Crystal record: RuRh2Zn (Cmmm)

This crystal was derived from IrRh2Zn (Cmmm) by replacing Ir by Ru.

How was it computed?
Our DFT code relaxed the cell in PBEsol, with our DFT code's soft PAW datasets, plane waves to 420 eV, Gaussian smearing of 0.1 eV. A copy was also relaxed with the hybrid HSE06 (our DFT code) and the machine-learned potential MACE-MPA-0.

Computing times, on virtual CPUs of a shared Intel Xeon server
Method | k-points | One run
PBEsol (our DFT code) | 9×9×14 | 82 s on 1 CPU
r2SCAN (our DFT code) | 9×9×14 | 79 s on 1 CPU
SCAN+rVV10 (VASP) | 9×9×14 | not given
HSE06 (our DFT code) | 7×7×11 | 88 s on 4 CPUs
RPA@r2SCAN (VASP) | n/a | not given
MACE-MPA-0 | n/a | under 1 s on 1 CPU
One run is the wall time to compute the 4-atom cell from scratch, at fixed geometry with those k-points, plus any analysis of its bands, orbitals and charges, which differs between methods. The RPA's time for a cell covers about twenty starts of its program, on the primitive cell and several k-meshes, which count as one run.

The Fermi velocity is from interpolated bands, which at times puts it 10 to 20% too low. HSE06 tends to make a metal's bands too wide and its moments too large, so a GGA is often nearer to measurement. The density of states is a broadened average over interpolated bands, and can be 20% or more from the value at the Fermi level itself.

Where are the atoms?
data_RuRh2Zn
_symmetry_space_group_name_H-M 'Cmmm'
_symmetry_Int_Tables_number 65
_cell_length_a 5.337
_cell_length_b 7.504
_cell_length_c 2.679
_cell_angle_alpha 90
_cell_angle_beta 90
_cell_angle_gamma 90
loop_
_atom_site_label
_atom_site_fract_x
_atom_site_fract_y
_atom_site_fract_z
Zn1 0 0 0.5
Rh1 0.25 0.25 0
Ru1 0 0.5 0.5

What does the calculation predict?
Property | PBEsol | HSE06 | MACE-MPA-0
Formation energy (eV/atom) | −0.040 | −0.095 | −0.059
Volume per atom (Å³) | 13.41 | 13.48 | 14.09
Bulk modulus (GPa) | 256 | n/a | 226
Density of states at E_F (states/eV per atom) | 1.05 | 0.63 | n/a
Shear modulus (GPa) | 106 | n/a | 97
Debye temperature from elasticity (K) | 426 | n/a | 410
Highest phonon at Γ (cm⁻¹) | 248 | 240 | 204
Mean Fermi velocity (10⁵ m/s) | 3.7 | 5.4 | n/a

It has no band gap in PBEsol, and the states at the Fermi level are mainly Rh d and Ru d. It has none in HSE06 either.

What is known of its stability?
At 0 K, PBEsol finds no imaginary vibration at the zone centre, though HSE06 finds a vibration that is very soft or unstable. The RPA's numerical error is about 5 meV per atom in a crystal with a clear gap and 15 in one without, or at times three times that, so it doesn't resolve smaller differences. In RPA@r2SCAN (VASP), at the PBEsol geometry and so with some strain energy, this crystal's formation energy from the elements is −0.077 eV/atom.